Relaxed structures: ZnHfO3

In ZnHfO3, every Zn atom was replaced by Cu, Sn or Hg. Each began in the structure of ZnHfO3, and the atoms and the lattice relaxed within its symmetry.

ZnHfO3 (R3c), relaxed in r2SCAN+rVV10 (our DFT code):
{"group": "R3c", "cell": {"a": 5.271, "c": 14.267}, "sites": [["Hf", "6a", 0, 0, 0.2755], ["O", "18b", 0.0119, 0.3123, 0.3729], ["Zn", "6a", 0, 0, 0.4938]]}

ZnHfO3 (R3c), relaxed in HSE06 (our DFT code):
{"group": "R3c", "cell": {"a": 5.29, "c": 14.35}, "sites": [["Hf", "6a", 0, 0, 0.2761], ["O", "18b", 0.0142, 0.3136, 0.3723], ["Zn", "6a", 0, 0, 0.495]]}

ZnHfO3 (R3c), relaxed in vdW-DF2 (SIESTA):
{"group": "R3c", "cell": {"a": 5.439, "c": 14.659}, "sites": [["Hf", "6a", 0, 0, 0.2238], ["O", "18b", 0.0358, 0.3469, 0.2972], ["Zn", "6a", 0, 0, 0.4967]]}

CuHfO3 (R3c), spin-polarized, unstable to distortion according to a learned potential, relaxed in PBEsol (our DFT code):
{"group": "R3c", "cell": {"a": 5.198, "c": 14.374}, "sites": [["Cu", "6a", 0, 0, 0.0201], ["Hf", "6a", 0, 0, 0.223], ["O", "18b", 0.0286, 0.3596, 0.2897]]}

CuHfO3 (R3c), spin-polarized, unstable to distortion according to a learned potential, relaxed in r2SCAN+rVV10 (our DFT code):
{"group": "R3c", "cell": {"a": 5.205, "c": 14.328}, "sites": [["Cu", "6a", 0, 0, 0.0198], ["Hf", "6a", 0, 0, 0.2238], ["O", "18b", 0.029, 0.3602, 0.2895]]}

SnHfO3 (R3m), relaxed in HSE06 (our DFT code):
{"group": "R3m", "cell": {"a": 5.865, "c": 7.255}, "sites": [["Hf", "3a", 0, 0, 0.5426], ["O", "9b", 0.1793, 0.3585, 0.4213], ["Sn", "3a", 0, 0, 0.9691]]}

HgHfO3 (R-3c), relaxed in r2SCAN (our DFT code) (doubtful: two programs disagree under PBEsol):
{"group": "R-3c", "cell": {"a": 5.595, "c": 14.435}, "sites": [["Hf", "6b", 0, 0, 0], ["Hg", "6a", 0, 0, 0.25], ["O", "18e", 0, 0.3975, 0.75]]}

HgHfO3 (R-3c), relaxed in r2SCAN+rVV10 (our DFT code):
{"group": "R-3c", "cell": {"a": 5.584, "c": 14.353}, "sites": [["Hf", "6b", 0, 0, 0], ["Hg", "6a", 0, 0, 0.25], ["O", "18e", 0, 0.3972, 0.75]]}

HgHfO3 (R-3c), relaxed in HSE06 (our DFT code):
{"group": "R-3c", "cell": {"a": 5.581, "c": 14.498}, "sites": [["Hf", "6b", 0, 0, 0], ["Hg", "6a", 0, 0, 0.25], ["O", "18e", 0, 0.3956, 0.75]]}

HgHfO3 (R-3c), relaxed in vdW-DF2 (SIESTA):
{"group": "R-3c", "cell": {"a": 5.763, "c": 14.689}, "sites": [["Hf", "6b", 0, 0, 0], ["Hg", "6a", 0, 0, 0.25], ["O", "18e", 0, 0.4044, 0.75]]}

SnHfO3 (R3c), held on the lattice of ZnHfO3, relaxed in r2SCAN (our DFT code):
{"group": "R3c", "cell": {"a": 5.283, "c": 14.327}, "sites": [["Hf", "6a", 0, 0, 0.2291], ["O", "18b", 0.1135, 0.3594, 0.2949], ["Sn", "6a", 0, 0, 0.4984]]}

SnHfO3 (R3c), held on the lattice of ZnHfO3, relaxed in PBEsol (our DFT code):
{"group": "R3c", "cell": {"a": 5.271, "c": 14.3}, "sites": [["Hf", "6a", 0, 0, 0.2292], ["O", "18b", 0.1099, 0.3585, 0.2958], ["Sn", "6a", 0, 0, 0.4954]]}

SnHfO3 (R3c), held on the lattice of ZnHfO3, relaxed in r2SCAN+rVV10 (our DFT code):
{"group": "R3c", "cell": {"a": 5.271, "c": 14.267}, "sites": [["Hf", "6a", 0, 0, 0.2297], ["O", "18b", 0.1129, 0.3603, 0.295], ["Sn", "6a", 0, 0, 0.4975]]}

SnHfO3 (R3c), held on the lattice of ZnHfO3, relaxed in HSE06 (our DFT code):
{"group": "R3c", "cell": {"a": 5.29, "c": 14.349}, "sites": [["Hf", "6a", 0, 0, 0.2715], ["O", "18b", 0.0254, 0.4479, 0.0386], ["Sn", "6a", 0, 0, 0.0006]]}
